Relaxed structures: Mo2SeTe3

One point defect at a time was put into Mo2SeTe3: Se vacancy; Mo vacancy (next to 3 Se and 3 Te); Se-on-Mo antisite (next to 3 Se and 3 Te). The perfect cell has 24 atoms. Its lattice was held, and the atoms relaxed.

A neutral Se vacancy in Mo2SeTe3 (P3m1), 24-atom cell, spin-polarized, relaxed in rev-vdW-DF2 (VASP):
{"group": "P3m1", "cell": {"a": 6.951, "c": 13.794}, "sites": [["Mo", "1a", 0, 0, 0.2549], ["Mo", "1c", "2/3", "1/3", 0.7387], ["Mo", "3d", 0.0002, 0.5001, 0.2553], ["Mo", "3d", 0.1643, 0.3287, 0.7388], ["Se", "3d", 0.5007, 0.0015, 0.6237], ["Te", "1a", 0, 0, 0.8712], ["Te", "1c", "2/3", "1/3", 0.1223], ["Te", "1c", "2/3", "1/3", 0.3886], ["Te", "3d", 0.0046, 0.5023, 0.872], ["Te", "3d", 0.1664, 0.3327, 0.3886], ["Te", "3d", 0.1668, 0.3335, 0.122]]}

A neutral Mo vacancy (next to 3 Se and 3 Te) in Mo2SeTe3 (P3m1), 24-atom cell, relaxed in rev-vdW-DF2 (VASP):
{"group": "P3m1", "cell": {"a": 6.951, "c": 13.794}, "sites": [["Mo", "1b", "1/3", "2/3", 0.2581], ["Mo", "3d", 0.3334, 0.1667, 0.2569], ["Mo", "3d", 0.5016, 0.0032, 0.7304], ["Se", "1b", "1/3", "2/3", 0.6167], ["Se", "3d", 0.3178, 0.1589, 0.6288], ["Te", "1a", 0, 0, 0.1236], ["Te", "1a", 0, 0, 0.3898], ["Te", "1b", "1/3", "2/3", 0.8644], ["Te", "3d", 0.0013, 0.5006, 0.1239], ["Te", "3d", 0.3407, 0.1704, 0.8721], ["Te", "3d", 0.5006, 0.0012, 0.3907]]}

A neutral Se-on-Mo antisite (next to 3 Se and 3 Te) in Mo2SeTe3 (P3m1), 24-atom cell, relaxed in rev-vdW-DF2 (VASP):
{"group": "P3m1", "cell": {"a": 6.951, "c": 13.794}, "sites": [["Mo", "1b", "1/3", "2/3", 0.2553], ["Mo", "3d", 0.3337, 0.1668, 0.256], ["Mo", "3d", 0.5013, 0.0025, 0.744], ["Se", "1a", 0, 0, 0.6916], ["Se", "1b", "1/3", "2/3", 0.6305], ["Se", "3d", 0.3703, 0.1852, 0.6167], ["Te", "1a", 0, 0, 0.1234], ["Te", "1a", 0, 0, 0.3891], ["Te", "1b", "1/3", "2/3", 0.8765], ["Te", "3d", 0.0006, 0.5003, 0.3886], ["Te", "3d", 0.3417, 0.1708, 0.8834], ["Te", "3d", 0.5002, 0.0005, 0.1225]]}
